Crystal record: Hf4MoWSi4 (P4/m)

This crystal was modelled from Hf2WSi2 (P4/mbm) by replacing 50% of the W by Mo in an ordered pattern.

r2SCAN: meta-GGA DFT (our DFT code), gave the structure
HSE06: hybrid DFT (our DFT code), relaxed for itself
PET-OMat-S: machine-learned potential, relaxed for itself

Computing times, on virtual CPUs of a shared Intel Xeon server
Method | k-points | One run
r2SCAN (our DFT code) | 5×5×9 | 1.8 min on 1 CPU
r2SCAN (VASP) | 5×5×9 | not given
OFR2 (VASP) | 5×5×9 | not given
r2SCAN+SOC (our DFT code) | 5×5×9 | 94 s on 2 CPUs
HSE06 (our DFT code) | 5×5×9 | 62 s on 8 CPUs
PET-OMat-S | n/a | under 1 s on 1 CPU
PBEsol+DMFT (w2dynamics) | 10×6×6 | not given
One run is the wall time to compute the 10-atom cell from scratch, at fixed geometry with those k-points, plus any analysis of its bands, orbitals and charges, which differs between methods. DMFT's k-points and times are for primitive cells, which can have fewer atoms, and one run covers its bands and all the iterations of its loop.

HSE06 tends to make a metal's bands too wide and its moments too large, so a GGA is often nearer to measurement. The density of states is a broadened average over interpolated bands, and can be 20% or more from the value at the Fermi level itself.

{"space_group": "P4/m (No. 83)", "abc_angstrom": [6.649, 6.649, 3.744], "angles": [90, 90, 90], "sites": [["Si", "4k", 0.1277, 0.3723, 0.5], ["Hf", "4j", 0.3258, 0.1747, 0], ["Mo", "1b", 0, 0, 0.5], ["W", "1d", 0.5, 0.5, 0.5]]}

Formation energy (eV/atom): r2SCAN gives −0.778, HSE06 gives −0.805, PET-OMat-S gives −0.741
Volume per atom (Å³): r2SCAN gives 16.55, HSE06 gives 16.55, PET-OMat-S gives 16.72
Bulk modulus (GPa): r2SCAN gives 187, HSE06 gives 189, PET-OMat-S gives 173
Density of states within 0.4 eV of E_F (states/eV per atom): r2SCAN gives 0.32, HSE06 gives 0.26
Shear modulus (GPa): r2SCAN gives 122, HSE06 gives 100, PET-OMat-S gives 117
Debye temperature from elasticity (K): r2SCAN gives 429, HSE06 gives 390, PET-OMat-S gives 421

It has no band gap in r2SCAN, and the states at the Fermi level are mainly Hf d, Mo d and W d. It has none in HSE06 either. Dynamical mean-field theory (PBEsol+DMFT in w2dynamics; U = 3.2 eV and J = 0.53 eV on Mo d) describes the paramagnet at 600 K. Such results depend on U and J. The paramagnet is a Fermi liquid. It has a mass enhancement of 1.0 and no large unscreened d moment.

At 0 K, PBEsol in our DFT code finds no imaginary vibration at the zone centre.